Crystal record: Al4Se3S (R3m)

This crystal was built from In4Se3S (R3m; itself made from InSe by substitution) by replacing In by Al.

The geometry is from PBE+D3(BJ) (VASP, 450 eV cutoff) under symmetry constraints. Values from the machine-learned potential PET-OMat-S+D3(BJ) follow a separate relaxation.

Computing times, on virtual CPUs of a shared server
Method | k-points | One run
PBE+D3(BJ) (VASP) | 8×8×8 | 1.8 min on 1 CPU
PET-OMat-S+D3(BJ) | n/a | under 1 s on 1 CPU
One run is the wall time to compute the 8-atom cell from scratch, at fixed geometry with those k-points, plus any analysis of its bands, orbitals and charges, which differs between methods.

The formation energy's elemental references include the S8 molecule.

Band gap (eV): PBE+D3(BJ) gives 1.20
Formation energy (eV/atom): PBE+D3(BJ) gives −0.713, PET-OMat-S+D3(BJ) gives −0.708
Volume per atom (Å³): PBE+D3(BJ) gives 23.70, PET-OMat-S+D3(BJ) gives 23.68
Harmonic-mean electron mass (m_e): PBE+D3(BJ) gives 0.451
Harmonic-mean hole mass (m_e): PBE+D3(BJ) gives 0.46

In PBE+D3(BJ) the gap is indirect.

At 0 K, PET-OMat-S+D3(BJ) finds a vibration that is very soft or unstable.

data_Al4Se3S
_symmetry_space_group_name_H-M 'R3m'
_symmetry_Int_Tables_number 160
_cell_length_a 3.685
_cell_length_b 3.685
_cell_length_c 48.375
_cell_angle_alpha 90
_cell_angle_beta 90
_cell_angle_gamma 120
loop_
_atom_site_label
_atom_site_fract_x
_atom_site_fract_y
_atom_site_fract_z
S1 0 0 0.1876
Se1 0 0 0.689
Se2 0 0 0.5866
Se3 0 0 0.0892
Al1 0 0 0.9447
Al2 0 0 0.9976
Al3 0 0 0.4472
Al4 0 0 0.5003